Computed properties of In3Al2BAs6 (P3m1)

In3Al2BAs6 was built from In3Al2BP6 (P3m1; itself made from AlP by substitution) by replacing P by As.

Method
The geometry is from r2SCAN (VASP, 520 eV cutoff) under symmetry constraints. Values from PBEsol (VASP), the machine-learned potential MACE-MPA-0 and optPBE-vdW (VASP) follow a separate relaxation.

Computing times, on virtual CPUs of a shared Intel Xeon server
Method | k-points | One run
r2SCAN (VASP) | 8×8×2 | 4.3 min on 2 CPUs
PBEsol (VASP) | 8×8×2 | 3.5 min on 1 CPU
optPBE-vdW (VASP) | 8×8×2 | 2.8 min on 2 CPUs
HSEsol (VASP) | 4×4×1 | 2.9 min on 6 CPUs
MACE-MPA-0 | n/a | under 1 s on 1 CPU
One run is the wall time to compute the 12-atom cell from scratch, at fixed geometry with those k-points, plus any analysis of its bands, orbitals and charges, which differs between methods.

A machine-learned potential finds that this structure, once disturbed, distorts and gains at least 34 meV per atom. optPBE-vdW is a nonlocal van der Waals functional whose exchange was fitted to molecular dimers.

Structure
The crystal is trigonal (P3m1). Its primitive cell in extended XYZ format, in Å:
12
Lattice="4.0763 0 0 -2.0381 3.5302 0 0 0 20.1441" pbc="T T T"
B 0 2.353 13.255
Al 0 2.353 3.499
Al 2.038 1.177 6.752
As 0 2.353 1.066
As 2.038 1.177 4.296
As 0 0 7.54
As 0 2.353 11.203
As 2.038 1.177 13.877
As 0 0 17.56
In 0 0 0.025
In 0 0 10.169
In 2.038 1.177 16.513

Al has 4 As at 2.43 to 2.48 Å; In has 4 As at 2.57 to 2.64 Å; B has 4 As at 2.05 to 2.43 Å.

Properties
Formation energy (eV/atom): r2SCAN gives −0.241, PBEsol gives −0.072, MACE-MPA-0 gives −0.112, optPBE-vdW gives −0.126
Volume per atom (Å³): r2SCAN gives 24.16, PBEsol gives 23.98, MACE-MPA-0 gives 24.88, optPBE-vdW gives 25.24
Bulk modulus (GPa): MACE-MPA-0 gives 63

It has no band gap in r2SCAN. The hybrid HSE06 in the program VASP has no result, as it failed a test of convergence.

Stability
At 0 K, MACE-MPA-0 finds no imaginary vibration in a supercell of 48 atoms.